Relaxed structures: KNaWCl6

In KNaWCl6, every Na atom was replaced by Li, Cu or Ag. Each began in the structure of KNaWCl6, and the atoms and the lattice relaxed within its symmetry.

KCuWCl6 (F-43m), held on the lattice of KNaWCl6, relaxed in PBEsol (VASP):
{"group": "F-43m", "cell": {"a": 9.586}, "sites": [["Cl", "24f", 0, 0, 0.2431], ["Cu", "4c", 0.25, 0.25, 0.25], ["K", "4d", 0.25, 0.25, 0.75], ["W", "4a", 0, 0, 0]]}
